Relaxed structures: Ta2C

In Ta2C, one C atom in 9 was replaced by N, O or P. All runs used one cell of 27 atoms, in which the atoms and the lattice relaxed.

N substituting for C in Ta2C (P-3m1), 1 in 9, relaxed in r2SCAN (VASP):
{"group": "R-3m", "cell": {"a": 9.332, "c": 14.809}, "sites": [["C", "6c", 0, 0, 0.3331], ["C", "18f", 0, 0.333, 0], ["N", "3a", 0, 0, 0], ["Ta", "18h", 0.1106, 0.5553, 0.5819], ["Ta", "18h", 0.111, 0.5555, 0.9154], ["Ta", "18h", 0.111, 0.222, 0.5822]]}

O substituting for C in Ta2C (P-3m1), 1 in 9, relaxed in r2SCAN (VASP):
{"group": "R-3m", "cell": {"a": 9.336, "c": 14.807}, "sites": [["C", "6c", 0, 0, 0.3333], ["C", "18f", 0, 0.3322, 0], ["O", "3a", 0, 0, 0], ["Ta", "18h", 0.1062, 0.5531, 0.5797], ["Ta", "18h", 0.1109, 0.5554, 0.2492], ["Ta", "18h", 0.111, 0.2221, 0.2491]]}

O substituting for C in Ta2C (P-3m1), 1 in 9, relaxed in PBEsol (VASP):
{"group": "R-3m", "cell": {"a": 9.293, "c": 14.72}, "sites": [["C", "6c", 0, 0, 0.3332], ["C", "18f", 0, 0.3327, 0], ["O", "3a", 0, 0, 0], ["Ta", "18h", 0.1067, 0.5533, 0.5805], ["Ta", "18h", 0.1111, 0.5555, 0.2492], ["Ta", "18h", 0.1111, 0.2222, 0.2492]]}

P substituting for C in Ta2C (P-3m1), 1 in 9, relaxed in r2SCAN (VASP):
{"group": "R-3m", "cell": {"a": 9.442, "c": 14.909}, "sites": [["C", "6c", 0, 0, 0.3338], ["C", "18f", 0, 0.335, 0], ["P", "3a", 0, 0, 0], ["Ta", "18h", 0.0975, 0.5488, 0.5787], ["Ta", "18h", 0.1107, 0.2214, 0.5821], ["Ta", "18h", 0.1111, 0.5555, 0.9167]]}
